Orthorhombic Y4BS3 from first principles

Y4BS3 was built from Y4BSe3 (Cmmm) by replacing Se by S.

Method
We optimised the atoms and lattice with plane-wave r2SCAN in our DFT code, keeping the symmetry. For comparison we relaxed it with the hybrid HSE06 (our DFT code) and PBEsol (our DFT code).

Computing times, on virtual CPUs of a shared Intel Xeon server
Method | k-points | One run
r2SCAN (our DFT code) | 5×5×9 | 3.3 min on 1 CPU
PBEsol (our DFT code) | 5×5×9 | 82 s on 1 CPU
r2SCAN+SOC (our DFT code) | 5×5×9 | 2.1 min on 2 CPUs
r2SCAN-L (VASP) | 5×5×9 | not given
HSE06 (our DFT code) | 4×4×7 | 2.6 min on 2 CPUs
HSEsol (our DFT code) | 4×4×7 | 2.8 min on 2 CPUs
One run is the wall time to compute the 8-atom cell from scratch, at fixed geometry with those k-points, plus any analysis of its bands, orbitals and charges, which differs between methods.

The formation energy's elemental references include the S8 molecule. HSE06 tends to make a metal's bands too wide and its moments too large, so a GGA is often nearer to measurement. The density of states is a broadened average over interpolated bands, and can be 20% or more from the value at the Fermi level itself.

Structure
The crystal is orthorhombic (Cmmm). Its primitive cell in JSON:
{"lattice_angstrom": [[3.9298, -5.5095, 0.0], [3.9298, 5.5095, 0.0], [0.0, 0.0, 3.8736]], "species": ["B", "S", "S", "S", "Y", "Y", "Y", "Y"], "fractional": [[0.5, 0.5, 0.5], [0.0, 0.0, 0.5], [0.0, 0.5, 0.0], [0.5, 0.0, 0.0], [0.2725, 0.2725, 0.0], [0.7275, 0.7275, 0.0], [0.7349, 0.2651, 0.5], [0.2651, 0.7349, 0.5]]}

Properties
Property | Method and value
Formation energy (eV/atom) | r2SCAN gives −1.917, HSE06 gives −1.844, PBEsol gives −1.741
Volume per atom (Å³) | r2SCAN gives 20.97, HSE06 gives 20.78, PBEsol gives 20.10
Bulk modulus (GPa) | r2SCAN gives 91, HSE06 gives 91, PBEsol gives 95
Density of states within 0.4 eV of E_F (states/eV per atom) | r2SCAN gives 0.26, HSE06 gives 0.21, PBEsol gives 0.30
Shear modulus (GPa) | r2SCAN gives 64, HSE06 gives 65, PBEsol gives 63

It has no band gap in r2SCAN, and the states at the Fermi level are mainly Y d. It has none in HSE06 or HSEsol either.

Stability
At 0 K, PBEsol finds no imaginary vibration at the zone centre.